Computed properties of Pb3ZnSTeSe2 (Amm2)

Pb3ZnSTeSe2 was modelled from Pb3ZnSTe3 (Amm2; itself made from PbTe by substitution) by replacing 66.7% of the Te by Se in an ordered pattern.

Method
The geometry is from PBEsol (VASP, 450 eV cutoff) under symmetry constraints. Values from the hybrid HSE06 (VASP) and the machine-learned potential PET-OMAD-S follow a separate relaxation.

Computing times, on virtual CPUs of a shared Intel Xeon server
Method | k-points | One run
PBEsol (VASP) | 6×4×4 | not given
r2SCAN (GPAW) | 6×4×4 | 3.8 min on 6 CPUs
HSE12 (VASP) | 4×2×2 | not given
HSE06 (VASP) | 4×2×2 | not given
PET-OMAD-S | n/a | under 1 s on 1 CPU
One run is the wall time to compute the 8-atom cell from scratch, at fixed geometry with those k-points, plus any analysis of its bands, orbitals and charges, which differs between methods. Semilocal runs correct the energies, forces and stresses of HSE12 (VASP) and HSE06 (VASP) for a coarse k-mesh, and a single run's time leaves them out.

A machine-learned potential finds that this structure, once disturbed, distorts and gains at least 34 meV per atom. Spin-orbit coupling is left out of the properties listed below, though the crystal holds Pb and Te. The formation energy's elemental references include the S8 molecule. The HSE06 k-mesh is coarse, which can put its gap about 0.05 eV off.

Structure
The crystal is orthorhombic (Amm2). Its primitive cell in POSCAR format:
Pb3ZnSTeSe2
1.0
4.3127 0 0
0 5.8518 4.4249
0 -5.8518 4.4249
S Zn Se Te Pb
1 1 2 1 3
Direct
0.5 0.4606 0.4606
0 0.803 0.803
0 0.5199 0.953
0 0.953 0.5199
0.5 0.9771 0.9771
0.5 0.7449 0.2775
0.5 0.2775 0.7449
0 0.2641 0.2641

Zn has 2 Se at 2.60 and 2 Te at 2.65 Å.

Stability
At 0 K, PBEsol finds a vibration that is very soft or unstable.

Properties
Property | PBEsol | HSE06 | PET-OMAD-S
Band gap (eV) | 0.24 | 0.95 | n/a
Formation energy (eV/atom) | −0.403 | −0.499 | −0.407
Volume per atom (Å³) | 27.92 | 30.17 | 28.55
Bulk modulus (GPa) | n/a | n/a | 29
Harmonic-mean electron mass (m_e) | n/a | 0.302 | n/a
Harmonic-mean hole mass (m_e) | n/a | 0.29 | n/a

The PBEsol gap is so narrow that the bands may be crossed or inverted. Local-orbital LDA in the program SIESTA has no result, as its relaxation didn't settle in 14 steps.